Relaxed structures: WMoO6

One point defect at a time was put into WMoO6: O vacancy (site 1 of 6); O vacancy (site 6 of 6). The perfect cell has 32 atoms. Its lattice was held, and the atoms relaxed.

A neutral O vacancy (site 1 of 6) in WMoO6 (Pm), 32-atom cell, spin-polarized, relaxed in rVV10:
31
Lattice="0 -7.4916 0 2.205 3.7458 7.0814 -7.7513 -3.7458 0.0266" pbc="T T T"
O -6.652 -5.619 0.313
O -2.943 -5.619 0.328
O -6.761 -9.365 0.405
O -2.979 -1.873 0.478
Mo -6.587 -5.619 1.988
Mo -2.964 -5.619 2.005
Mo -7.001 -9.365 2.076
Mo -2.557 -1.873 2.111
O -0.773 -1.873 2.246
O -1.015 -5.619 2.3
O -4.772 -5.619 2.387
O -6.57 -7.574 2.594
O -2.909 -7.553 2.626
O -6.57 -3.663 2.594
O -2.909 -3.685 2.626
O -2.776 -5.619 4.52
O -2.766 -1.873 4.49
O 1.115 -1.873 4.508
O 1.124 1.873 4.462
O -4.665 -7.498 4.847
O -0.791 -3.751 4.75
O -4.665 -3.74 4.847
O -0.791 0.005 4.75
W -2.641 -3.757 5.048
W 1.232 -3.745 5.03
W -2.641 0.011 5.048
W 1.232 0 5.03
O 1.159 -3.777 6.742
O 1.159 0.031 6.742
O -2.646 -3.765 6.759
O -2.646 0.019 6.759

A neutral O vacancy (site 6 of 6) in WMoO6 (Pm), 32-atom cell, spin-polarized, relaxed in rVV10:
31
Lattice="0 -7.4916 0 2.205 3.7458 7.0814 -7.7513 -3.7458 0.0266" pbc="T T T"
O -6.87 -9.166 0.227
O -6.87 -5.818 0.227
O -2.758 -5.48 0.365
O -2.758 -2.012 0.365
Mo -6.743 -9.261 1.902
Mo -6.743 -5.723 1.902
Mo -2.851 -5.606 2.044
Mo -2.851 -1.885 2.044
O -4.811 -5.601 2.178
O -4.811 -1.89 2.178
O -0.843 -5.636 2.3
O -0.843 -1.856 2.3
O -6.67 -7.492 2.616
O -2.84 -7.492 2.606
O -6.662 -3.746 2.699
O -2.82 -3.746 2.718
W 1.167 0 4.535
O -2.741 -5.625 4.571
O -2.741 -1.867 4.571
O 1.137 -1.876 4.672
O 1.137 1.876 4.672
O -0.759 -3.746 4.844
O -4.661 -7.492 4.854
O -4.761 -3.746 4.927
O -0.719 0 4.94
W -2.631 -3.746 5.062
W 1.209 -3.746 5.143
W -2.709 0 5.096
O -2.633 -3.746 6.773
O -2.747 0 6.805
O 1.229 -3.746 6.851
